Computed properties of ReMo3S8 (P-6m2)

ReMo3S8 was modelled from WMo3S8 (P-6m2; itself made from MoS2 by substitution) by replacing W by Re.

The geometry is from PBE+D3(BJ) (VASP, 450 eV cutoff) under symmetry constraints.

Computing times, on virtual CPUs of a shared server
Method | k-points | One run
PBE+D3(BJ) (VASP) | 12×12×2 | 14 min on 6 CPUs
SCAN (VASP) | 12×12×2 | 36 min on 4 CPUs
One run is the wall time to compute the 12-atom cell from scratch, at fixed geometry with those k-points, plus any analysis of its bands, orbitals and charges, which differs between methods.

A machine-learned potential finds that this structure, once disturbed, distorts and gains at least 11 meV per atom. The density of states is a broadened average over interpolated bands, and can be 20% or more from the value at the Fermi level itself. The formation energy's elemental references include the S8 molecule.

Formation energy (eV/atom): PBE+D3(BJ) gives −0.846
Volume per atom (Å³): PBE+D3(BJ) gives 17.14
Density of states within 0.4 eV of E_F (states/eV per atom): PBE+D3(BJ) gives 0.26

It has no band gap in PBE+D3(BJ), and the states at the Fermi level are mainly Re d.

data_ReMo3S8
_symmetry_space_group_name_H-M 'P-6m2'
_symmetry_Int_Tables_number 187
_cell_length_a 3.146
_cell_length_b 3.146
_cell_length_c 23.996
_cell_angle_alpha 90
_cell_angle_beta 90
_cell_angle_gamma 120
loop_
_atom_site_label
_atom_site_fract_x
_atom_site_fract_y
_atom_site_fract_z
S1 0.6667 0.3333 0.1832
S2 0.3333 0.6667 0.0652
S3 0.6667 0.3333 0.3138
S4 0.3333 0.6667 0.4347
Mo1 0.3333 0.6667 0.2485
Mo2 0.6667 0.3333 0.5
Re1 0.6667 0.3333 0